Relaxed structures: Sc2HfTiRu2Co2

Shear strain was applied to Sc2HfTiRu2Co2 between [001] and [110]. The strain is the decrease of the right angle between them, in hundredths of a radian. Only the atoms relaxed in the strained cells.

Sc2HfTiRu2Co2 (P4mm), spin-polarized, relaxed in r2SCAN (VASP):
{"group": "P4mm", "cell": {"a": 3.145, "c": 12.583}, "sites": [["Co", "1b", 0.5, 0.5, 0.134], ["Co", "1b", 0.5, 0.5, 0.6247], ["Hf", "1a", 0, 0, 0.7469], ["Ru", "1b", 0.5, 0.5, 0.3613], ["Ru", "1b", 0.5, 0.5, 0.8718], ["Sc", "1a", 0, 0, 0.0043], ["Sc", "1a", 0, 0, 0.4951], ["Ti", "1a", 0, 0, 0.2473]]}

Sc2HfTiRu2Co2 (P4mm), spin-polarized, relaxed in PBEsol (VASP):
{"group": "P4mm", "cell": {"a": 3.111, "c": 12.348}, "sites": [["Co", "1b", 0.5, 0.5, 0.134], ["Co", "1b", 0.5, 0.5, 0.6245], ["Hf", "1a", 0, 0, 0.7455], ["Ru", "1b", 0.5, 0.5, 0.3617], ["Ru", "1b", 0.5, 0.5, 0.8729], ["Sc", "1a", 0, 0, 0.0051], ["Sc", "1a", 0, 0, 0.4956], ["Ti", "1a", 0, 0, 0.2461]]}

Sc2HfTiRu2Co2 (P4mm), +1.12% shear strain between [001] and [110], spin-polarized, relaxed in r2SCAN (VASP):
{"group": "Cm", "cell": {"a": 4.447, "b": 4.447, "c": 12.589, "beta": 90.64}, "sites": [["Co", "2a", 0.0009, 0.5, 0.134], ["Co", "2a", 0.4993, 0, 0.6247], ["Hf", "2a", 0.4999, 0.5, 0.7469], ["Ru", "2a", 0.0006, 0.5, 0.8718], ["Ru", "2a", 0.4992, 0, 0.3613], ["Sc", "2a", 0.0011, 0, 0.0043], ["Sc", "2a", 0.4992, 0.5, 0.4951], ["Ti", "2a", 0.4999, 0.5, 0.2473]]}

Sc2HfTiRu2Co2 (P4mm), +1.12% shear strain between [001] and [110], spin-polarized, relaxed in PBEsol (VASP):
{"group": "Cm", "cell": {"a": 4.4, "b": 4.4, "c": 12.348, "beta": 90.64}, "sites": [["Co", "2a", 0.0012, 0.5, 0.134], ["Co", "2a", 0.4993, 0, 0.6245], ["Hf", "2a", 0.4995, 0.5, 0.7455], ["Ru", "2a", 0.0009, 0.5, 0.8729], ["Ru", "2a", 0.4988, 0, 0.3617], ["Sc", "2a", 0.0022, 0, 0.0051], ["Sc", "2a", 0.4998, 0.5, 0.4956], ["Ti", "2a", 0.4983, 0.5, 0.2461]]}

Sc2HfTiRu2Co2 (P4mm), +2.25% shear strain between [001] and [110], spin-polarized, relaxed in r2SCAN (VASP):
{"group": "Cm", "cell": {"a": 4.447, "b": 4.447, "c": 12.589, "beta": 91.29}, "sites": [["Co", "2a", 0.0019, 0.5, 0.134], ["Co", "2a", 0.4986, 0, 0.6247], ["Hf", "2a", 0.4997, 0.5, 0.7469], ["Ru", "2a", 0.0012, 0.5, 0.8718], ["Ru", "2a", 0.4983, 0, 0.3612], ["Sc", "2a", 0.0022, 0, 0.0043], ["Sc", "2a", 0.4985, 0.5, 0.4951], ["Ti", "2a", 0.4996, 0.5, 0.2473]]}

Sc2HfTiRu2Co2 (P4mm), +2.25% shear strain between [001] and [110], spin-polarized, relaxed in PBEsol (VASP):
{"group": "Cm", "cell": {"a": 4.4, "b": 4.4, "c": 12.349, "beta": 91.29}, "sites": [["Co", "2a", 0.0024, 0.5, 0.134], ["Co", "2a", 0.4987, 0, 0.6245], ["Hf", "2a", 0.4989, 0.5, 0.7455], ["Ru", "2a", 0.0017, 0.5, 0.8729], ["Ru", "2a", 0.4977, 0, 0.3617], ["Sc", "2a", 0.0044, 0, 0.0051], ["Sc", "2a", 0.4996, 0.5, 0.4956], ["Ti", "2a", 0.4965, 0.5, 0.2461]]}

Sc2HfTiRu2Co2 (P4mm), +3.38% shear strain between [001] and [110], spin-polarized, relaxed in r2SCAN (VASP):
{"group": "Cm", "cell": {"a": 4.448, "b": 4.447, "c": 12.59, "beta": 91.94}, "sites": [["Co", "2a", 0.002, 0.5, 0.3753], ["Co", "2a", 0.4974, 0, 0.8659], ["Hf", "2a", 0.0005, 0, 0.2531], ["Ru", "2a", 0.0022, 0.5, 0.6388], ["Ru", "2a", 0.4985, 0, 0.1281], ["Sc", "2a", 0.002, 0, 0.505], ["Sc", "2a", 0.4971, 0.5, 0.9957], ["Ti", "2a", 0.0002, 0, 0.7527]]}

Sc2HfTiRu2Co2 (P4mm), +3.38% shear strain between [001] and [110], spin-polarized, relaxed in PBEsol (VASP):
{"group": "Cm", "cell": {"a": 4.401, "b": 4.4, "c": 12.35, "beta": 91.94}, "sites": [["Co", "2a", 0.0019, 0.5, 0.3755], ["Co", "2a", 0.4964, 0, 0.866], ["Hf", "2a", 0.0016, 0, 0.2545], ["Ru", "2a", 0.0034, 0.5, 0.6384], ["Ru", "2a", 0.4974, 0, 0.1271], ["Sc", "2a", 0.0006, 0, 0.5044], ["Sc", "2a", 0.4935, 0.5, 0.9948], ["Ti", "2a", 0.0051, 0, 0.754]]}
